La2PtAg (P4/mmm)

This crystal was built from Y2PtAg (P4/mmm) by replacing Y by La.

The geometry is from r2SCAN (our DFT code, 500 eV cutoff) under symmetry constraints. Values from PBEsol (our DFT code) follow a separate relaxation.

Computing times, on virtual CPUs of a shared AMD EPYC server
Method | k-points | One run
r2SCAN (our DFT code) | 11×11×5 | 37 s on 1 CPU
PBEsol (our DFT code) | 11×11×5 | 24 s on 1 CPU
TM (VASP) | 11×11×5 | not given
HSE06 (our DFT code) | 9×9×4 | 37 s on 4 CPUs
HISS (our DFT code) | 9×9×4 | 39 s on 4 CPUs
One run is the wall time to compute the 4-atom cell from scratch, at fixed geometry with those k-points, plus any analysis of its bands, orbitals and charges, which differs between methods.

A machine-learned potential finds that this structure, once disturbed, distorts and gains at least 76 meV per atom. The plasma energy is the unscreened one, from the bands' slopes on the Fermi surface, which was sampled on a fine grid of its own, and not on the k-mesh. It is not the plasmon's energy, which is shifted by transitions between bands. Among metals that have been measured, Drude fits to optical data mostly come within 10% of such values for simple and noble metals. They are up to about 40% lower for transition metals and their compounds, and lower still for strongly correlated ones. The mean over directions is a root mean square. Spin-orbit coupling can matter with Pt: in tests on metals with 5d elements, it lowered the plasma energy by 5% typically and 17% at most. The product ρλ of resistivity and mean free path follows from the Fermi surface alone, which was sampled on a fine grid of its own, and not on the k-mesh. It assumes one mean free path λ for all electrons, and gives neither ρ nor λ by itself. The smaller it is, the less resistivity a thin film's or wire's surfaces add. As a guide to real films it is rough: among metals that have been measured, fits to resistivity against thickness match it for some, and are larger for most, at times tenfold. The mean over directions is a harmonic one. Spin-orbit coupling can matter with Pt: in tests on W and Pt, it raised ρλ by 10 to 25%.

The crystal is tetragonal (P4/mmm). Its primitive cell in extended XYZ format, in Å:
4
Lattice="3.7295 0 0 0 3.7295 0 0 0 7.483" pbc="T T T"
La 0 0 1.732
La 0 0 5.751
Ag 1.865 1.865 3.741
Pt 1.865 1.865 0

At 0 K, PBEsol finds no imaginary vibration at the zone centre, though the machine-learned potential PET-OMat-S finds a vibration that is very soft or unstable.

Property | r2SCAN | PBEsol
Formation energy (eV/atom) | −0.718 | −0.621
Volume per atom (Å³) | 26.02 | 24.87
Drude plasma energy (mean over directions), in eV | 5.16 | 5.29
Resistivity times mean free path, ρλ (mean over directions), in 10⁻¹⁶ Ω m² | 9.87 | 9.01

It has no band gap in r2SCAN. It has none in HSE06 or HISS either. SCAN in the program GPAW has no result, as it didn't converge within the allowed steps.